Relaxed structures: SrCu4Sn2

In SrCu4Sn2, one Sr atom in 4 was replaced by Ca, Ba or Eu. All runs used one cell of 28 atoms, in which the atoms and the lattice relaxed.

SrCu4Sn2 (I4/mcm), relaxed in HSE06:
{"group": "I4/mcm", "cell": {"a": 8.191, "c": 7.877}, "sites": [["Cu", "16l", 0.1358, 0.3642, 0.3384], ["Sn", "8h", 0.1603, 0.3397, 0], ["Sr", "4a", 0, 0, 0.25]]}

Ca substituting for Sr in SrCu4Sn2 (I4/mcm), 1 in 4, relaxed in PBEsol:
{"group": "P422", "cell": {"a": 8.037, "c": 7.762}, "sites": [["Ca", "1a", 0, 0, 0], ["Cu", "8p", 0.1336, 0.3625, 0.0878], ["Cu", "8p", 0.1347, 0.3661, 0.4115], ["Sn", "8p", 0.1613, 0.3373, 0.7505], ["Sr", "1b", 0, 0, 0.5], ["Sr", "1c", 0.5, 0.5, 0], ["Sr", "1d", 0.5, 0.5, 0.5]]}

Ca substituting for Sr in SrCu4Sn2 (I4/mcm), 1 in 4, relaxed in HSE06:
{"group": "P422", "cell": {"a": 8.157, "c": 7.875}, "sites": [["Ca", "1a", 0, 0, 0], ["Cu", "8p", 0.135, 0.3605, 0.0876], ["Cu", "8p", 0.1363, 0.3643, 0.4118], ["Sn", "8p", 0.1594, 0.3393, 0.7505], ["Sr", "1b", 0, 0, 0.5], ["Sr", "1c", 0.5, 0.5, 0], ["Sr", "1d", 0.5, 0.5, 0.5]]}

Ba substituting for Sr in SrCu4Sn2 (I4/mcm), 1 in 4, relaxed in PBEsol:
{"group": "P422", "cell": {"a": 8.114, "c": 7.756}, "sites": [["Ba", "1a", 0, 0, 0], ["Cu", "8p", 0.1331, 0.3656, 0.4108], ["Cu", "8p", 0.1346, 0.3692, 0.0896], ["Sn", "8p", 0.1638, 0.3385, 0.7492], ["Sr", "1b", 0, 0, 0.5], ["Sr", "1c", 0.5, 0.5, 0], ["Sr", "1d", 0.5, 0.5, 0.5]]}

Ba substituting for Sr in SrCu4Sn2 (I4/mcm), 1 in 4, relaxed in HSE06:
{"group": "P422", "cell": {"a": 8.241, "c": 7.873}, "sites": [["Ba", "1a", 0, 0, 0], ["Cu", "8p", 0.1351, 0.3635, 0.4111], ["Cu", "8p", 0.1368, 0.3674, 0.0891], ["Sn", "8p", 0.1615, 0.3411, 0.7491], ["Sr", "1b", 0, 0, 0.5], ["Sr", "1c", 0.5, 0.5, 0], ["Sr", "1d", 0.5, 0.5, 0.5]]}

Eu substituting for Sr in SrCu4Sn2 (I4/mcm), 1 in 4, spin-polarized, relaxed in PBEsol:
{"group": "P422", "cell": {"a": 8.048, "c": 7.757}, "sites": [["Cu", "8p", 0.1338, 0.3646, 0.0885], ["Cu", "8p", 0.1343, 0.3663, 0.4114], ["Eu", "1a", 0, 0, 0], ["Sn", "8p", 0.1615, 0.3365, 0.7505], ["Sr", "1b", 0, 0, 0.5], ["Sr", "1c", 0.5, 0.5, 0], ["Sr", "1d", 0.5, 0.5, 0.5]]}

Eu substituting for Sr in SrCu4Sn2 (I4/mcm), 1 in 4, spin-polarized, relaxed in HSE06:
{"group": "P422", "cell": {"a": 8.182, "c": 7.874}, "sites": [["Cu", "8p", 0.1358, 0.3637, 0.0884], ["Cu", "8p", 0.136, 0.3642, 0.4116], ["Eu", "1a", 0, 0, 0], ["Sn", "8p", 0.1598, 0.3393, 0.7503], ["Sr", "1b", 0, 0, 0.5], ["Sr", "1c", 0.5, 0.5, 0], ["Sr", "1d", 0.5, 0.5, 0.5]]}
